Hexagonal Al3Ge from first principles

Al3Ge was derived from Ga3Ge (P63/mmc) by replacing Ga by Al.

PBE: plane-wave DFT (GPAW), gave the structure
MACE-MPA-0: machine-learned potential, relaxed for itself
r2SCAN: meta-GGA DFT (GPAW), relaxed for itself

Computing times, on virtual CPUs of a shared server
Method | k-points | One run
PBE (GPAW) | 7×7×8 | 1.9 min on 4 CPUs
r2SCAN (GPAW) | 7×7×8 | 2.4 min on 8 CPUs
MACE-MPA-0 | n/a | under 1 s on 1 CPU
One run is the wall time to compute the 8-atom cell from scratch, at fixed geometry with those k-points, plus any analysis of its bands, orbitals and charges, which differs between methods.

The density of states is a broadened average over interpolated bands, and can be 20% or more from the value at the Fermi level itself.

Hexagonal, P63/mmc (No. 194), with a = 5.757 Å, c = 4.819 Å
Al 6h (0.1660, 0.3320, 1/4)
Ge 2d (2/3, 1/3, 1/4)

At 0 K, local-orbital PBE in the program CP2K finds no imaginary vibration at the zone centre, though MACE-MPA-0 finds almost no stiffness against one strain. In PBE it is unstable against its elements.

Method | Formation energy (eV/atom) | Volume per atom (Å³) | Density of states at E_F (states/eV per atom) | Highest phonon at Γ (cm⁻¹)
PBE | 0.110 | 17.29 | 0.46 | n/a
MACE-MPA-0 | 0.107 | 17.01 | n/a | 218
r2SCAN | 0.185 | 16.61 | 0.43 | n/a

It has no band gap in PBE, and the states at the Fermi level are mainly Al p and Al s. Local-orbital PBE in the program CP2K disagrees on the highest TO phonon at Γ, giving 279 cm⁻¹.